Relaxed structures: HfPd3Ga2

In HfPd3Ga2, one Pd atom in 18 (next to 7 Ga, 1 Hf and 6 Pd) was replaced by Li, Cu or Cd. All runs used one cell of 36 atoms, in which the atoms and the lattice relaxed.

HfPd3Ga2 (P-3m1), relaxed in r2SCAN:
{"group": "P-3m1", "cell": {"a": 4.437, "c": 11.064}, "sites": [["Ga", "1a", 0, 0, 0], ["Ga", "1b", 0, 0, 0.5], ["Ga", "2d", "1/3", "2/3", 0.6757], ["Hf", "2d", "1/3", "2/3", 0.1734], ["Pd", "2c", 0, 0, 0.2759], ["Pd", "2d", "1/3", "2/3", 0.4284], ["Pd", "2d", "1/3", "2/3", 0.9264]]}

HfPd3Ga2 (P-3m1), relaxed in PBEsol:
{"group": "P-3m1", "cell": {"a": 4.415, "c": 10.995}, "sites": [["Ga", "1a", 0, 0, 0], ["Ga", "1b", 0, 0, 0.5], ["Ga", "2d", "1/3", "2/3", 0.6754], ["Hf", "2d", "1/3", "2/3", 0.1735], ["Pd", "2c", 0, 0, 0.2747], ["Pd", "2d", "1/3", "2/3", 0.4285], ["Pd", "2d", "1/3", "2/3", 0.9263]]}

HfPd3Ga2 (P-3m1), relaxed in HSE06:
{"group": "P-3m1", "cell": {"a": 4.459, "c": 11.005}, "sites": [["Ga", "1a", 0, 0, 0], ["Ga", "1b", 0, 0, 0.5], ["Ga", "2d", "1/3", "2/3", 0.6735], ["Hf", "2d", "1/3", "2/3", 0.1728], ["Pd", "2c", 0, 0, 0.2733], ["Pd", "2d", "1/3", "2/3", 0.427], ["Pd", "2d", "1/3", "2/3", 0.9241]]}

Li substituting for Pd (next to 7 Ga, 1 Hf and 6 Pd) in HfPd3Ga2 (P-3m1), 1 in 18, relaxed in r2SCAN:
{"group": "P31m", "cell": {"a": 7.664, "c": 11.162}, "sites": [["Ga", "1a", 0, 0, 0.3192], ["Ga", "2b", "1/3", "2/3", 0.3235], ["Ga", "3c", 0, 0.3318, 0.0009], ["Ga", "3c", 0, 0.3494, 0.4965], ["Ga", "3c", 0, 0.6652, 0.6814], ["Hf", "1a", 0, 0, 0.8295], ["Hf", "2b", "1/3", "2/3", 0.826], ["Hf", "3c", 0, 0.665, 0.1748], ["Li", "1a", 0, 0, 0.5657], ["Pd", "1a", 0, 0, 0.0745], ["Pd", "2b", "1/3", "2/3", 0.0711], ["Pd", "2b", "1/3", "2/3", 0.5688], ["Pd", "3c", 0, 0.3283, 0.7173], ["Pd", "3c", 0, 0.3338, 0.2757], ["Pd", "3c", 0, 0.6643, 0.9316], ["Pd", "3c", 0, 0.6837, 0.4326]]}

Li substituting for Pd (next to 7 Ga, 1 Hf and 6 Pd) in HfPd3Ga2 (P-3m1), 1 in 18, relaxed in PBEsol:
{"group": "P31m", "cell": {"a": 7.629, "c": 11.082}, "sites": [["Ga", "1a", 0, 0, 0.6799], ["Ga", "2b", "1/3", "2/3", 0.6766], ["Ga", "3c", 0, 0.3344, 0.32], ["Ga", "3c", 0, 0.653, 0.5025], ["Ga", "3c", 0, 0.6683, 0.9994], ["Hf", "1a", 0, 0, 0.1703], ["Hf", "2b", "1/3", "2/3", 0.1745], ["Hf", "3c", 0, 0.3354, 0.8252], ["Li", "1a", 0, 0, 0.4338], ["Pd", "1a", 0, 0, 0.925], ["Pd", "2b", "1/3", "2/3", 0.4313], ["Pd", "2b", "1/3", "2/3", 0.9292], ["Pd", "3c", 0, 0.3185, 0.5678], ["Pd", "3c", 0, 0.3357, 0.0694], ["Pd", "3c", 0, 0.6668, 0.7247], ["Pd", "3c", 0, 0.671, 0.2803]]}

Li substituting for Pd (next to 7 Ga, 1 Hf and 6 Pd) in HfPd3Ga2 (P-3m1), 1 in 18, relaxed in HSE06:
{"group": "P31m", "cell": {"a": 7.702, "c": 11.1}, "sites": [["Ga", "1a", 0, 0, 0.3196], ["Ga", "2b", "1/3", "2/3", 0.3257], ["Ga", "3c", 0, 0.3355, 0.6794], ["Ga", "3c", 0, 0.6496, 0.4968], ["Ga", "3c", 0, 0.6678, 0.0005], ["Hf", "1a", 0, 0, 0.8294], ["Hf", "2b", "1/3", "2/3", 0.8268], ["Hf", "3c", 0, 0.3336, 0.1743], ["Li", "1a", 0, 0, 0.5651], ["Pd", "1a", 0, 0, 0.0742], ["Pd", "2b", "1/3", "2/3", 0.0746], ["Pd", "2b", "1/3", "2/3", 0.5704], ["Pd", "3c", 0, 0.3152, 0.4316], ["Pd", "3c", 0, 0.3361, 0.9296], ["Pd", "3c", 0, 0.6653, 0.2739], ["Pd", "3c", 0, 0.6723, 0.7195]]}

Cu substituting for Pd (next to 7 Ga, 1 Hf and 6 Pd) in HfPd3Ga2 (P-3m1), 1 in 18, relaxed in r2SCAN:
{"group": "P31m", "cell": {"a": 7.668, "c": 11.096}, "sites": [["Cu", "1a", 0, 0, 0.574], ["Ga", "1a", 0, 0, 0.328], ["Ga", "2b", "1/3", "2/3", 0.3245], ["Ga", "3c", 0, 0.3325, 0.9997], ["Ga", "3c", 0, 0.339, 0.4964], ["Ga", "3c", 0, 0.6665, 0.6786], ["Hf", "1a", 0, 0, 0.8286], ["Hf", "2b", "1/3", "2/3", 0.8259], ["Hf", "3c", 0, 0.6658, 0.1743], ["Pd", "1a", 0, 0, 0.0772], ["Pd", "2b", "1/3", "2/3", 0.0728], ["Pd", "2b", "1/3", "2/3", 0.5694], ["Pd", "3c", 0, 0.33, 0.718], ["Pd", "3c", 0, 0.3334, 0.2734], ["Pd", "3c", 0, 0.6658, 0.9293], ["Pd", "3c", 0, 0.6785, 0.4327]]}

Cu substituting for Pd (next to 7 Ga, 1 Hf and 6 Pd) in HfPd3Ga2 (P-3m1), 1 in 18, relaxed in PBEsol:
{"group": "P31m", "cell": {"a": 7.634, "c": 11.013}, "sites": [["Cu", "1a", 0, 0, 0.573], ["Ga", "1a", 0, 0, 0.328], ["Ga", "2b", "1/3", "2/3", 0.3239], ["Ga", "3c", 0, 0.3325, 0.6767], ["Ga", "3c", 0, 0.6637, 0.4986], ["Ga", "3c", 0, 0.6677, 0.0002], ["Hf", "1a", 0, 0, 0.8283], ["Hf", "2b", "1/3", "2/3", 0.8254], ["Hf", "3c", 0, 0.3344, 0.174], ["Pd", "1a", 0, 0, 0.0766], ["Pd", "2b", "1/3", "2/3", 0.0721], ["Pd", "2b", "1/3", "2/3", 0.5692], ["Pd", "3c", 0, 0.325, 0.4312], ["Pd", "3c", 0, 0.3343, 0.9277], ["Pd", "3c", 0, 0.6671, 0.2741], ["Pd", "3c", 0, 0.6686, 0.7219]]}

Cu substituting for Pd (next to 7 Ga, 1 Hf and 6 Pd) in HfPd3Ga2 (P-3m1), 1 in 18, relaxed in HSE06:
{"group": "P31m", "cell": {"a": 7.719, "c": 10.999}, "sites": [["Cu", "1a", 0, 0, 0.4283], ["Ga", "1a", 0, 0, 0.6722], ["Ga", "2b", "1/3", "2/3", 0.6722], ["Ga", "3c", 0, 0.3343, 0.3235], ["Ga", "3c", 0, 0.6591, 0.5036], ["Ga", "3c", 0, 0.667, 0.0009], ["Hf", "1a", 0, 0, 0.1713], ["Hf", "2b", "1/3", "2/3", 0.1727], ["Hf", "3c", 0, 0.3328, 0.8262], ["Pd", "1a", 0, 0, 0.9223], ["Pd", "2b", "1/3", "2/3", 0.4277], ["Pd", "2b", "1/3", "2/3", 0.9217], ["Pd", "3c", 0, 0.3216, 0.5696], ["Pd", "3c", 0, 0.3345, 0.0735], ["Pd", "3c", 0, 0.6652, 0.7299], ["Pd", "3c", 0, 0.6709, 0.2784]]}

Cd substituting for Pd (next to 7 Ga, 1 Hf and 6 Pd) in HfPd3Ga2 (P-3m1), 1 in 18, relaxed in r2SCAN:
{"group": "P31m", "cell": {"a": 7.685, "c": 11.247}, "sites": [["Cd", "1a", 0, 0, 0.5698], ["Ga", "1a", 0, 0, 0.3134], ["Ga", "2b", "1/3", "2/3", 0.3238], ["Ga", "3c", 0, 0.3441, 0.6912], ["Ga", "3c", 0, 0.6338, 0.4899], ["Ga", "3c", 0, 0.6674, 0.0031], ["Hf", "1a", 0, 0, 0.8338], ["Hf", "2b", "1/3", "2/3", 0.8288], ["Hf", "3c", 0, 0.3358, 0.1751], ["Pd", "1a", 0, 0, 0.0757], ["Pd", "2b", "1/3", "2/3", 0.0726], ["Pd", "2b", "1/3", "2/3", 0.5713], ["Pd", "3c", 0, 0.3095, 0.4309], ["Pd", "3c", 0, 0.3342, 0.9343], ["Pd", "3c", 0, 0.6666, 0.2709], ["Pd", "3c", 0, 0.677, 0.7094]]}

Cd substituting for Pd (next to 7 Ga, 1 Hf and 6 Pd) in HfPd3Ga2 (P-3m1), 1 in 18, relaxed in PBEsol:
{"group": "P31m", "cell": {"a": 7.652, "c": 11.146}, "sites": [["Cd", "1a", 0, 0, 0.5705], ["Ga", "1a", 0, 0, 0.3153], ["Ga", "2b", "1/3", "2/3", 0.3241], ["Ga", "3c", 0, 0.3438, 0.6886], ["Ga", "3c", 0, 0.6374, 0.4909], ["Ga", "3c", 0, 0.6675, 0.0008], ["Hf", "1a", 0, 0, 0.8341], ["Hf", "2b", "1/3", "2/3", 0.8282], ["Hf", "3c", 0, 0.3362, 0.1752], ["Pd", "1a", 0, 0, 0.0771], ["Pd", "2b", "1/3", "2/3", 0.0731], ["Pd", "2b", "1/3", "2/3", 0.571], ["Pd", "3c", 0, 0.3118, 0.4315], ["Pd", "3c", 0, 0.3342, 0.9337], ["Pd", "3c", 0, 0.6675, 0.2699], ["Pd", "3c", 0, 0.6761, 0.7126]]}

Cd substituting for Pd (next to 7 Ga, 1 Hf and 6 Pd) in HfPd3Ga2 (P-3m1), 1 in 18, relaxed in HSE06:
{"group": "P31m", "cell": {"a": 7.727, "c": 11.17}, "sites": [["Cd", "1a", 0, 0, 0.4306], ["Ga", "1a", 0, 0, 0.6857], ["Ga", "2b", "1/3", "2/3", 0.6746], ["Ga", "3c", 0, 0.3445, 0.3131], ["Ga", "3c", 0, 0.6345, 0.5087], ["Ga", "3c", 0, 0.6671, 0.9988], ["Hf", "1a", 0, 0, 0.1654], ["Hf", "2b", "1/3", "2/3", 0.1707], ["Hf", "3c", 0, 0.335, 0.8255], ["Pd", "1a", 0, 0, 0.9237], ["Pd", "2b", "1/3", "2/3", 0.4271], ["Pd", "2b", "1/3", "2/3", 0.9247], ["Pd", "3c", 0, 0.3108, 0.5694], ["Pd", "3c", 0, 0.3346, 0.0683], ["Pd", "3c", 0, 0.666, 0.7298], ["Pd", "3c", 0, 0.6772, 0.2865]]}
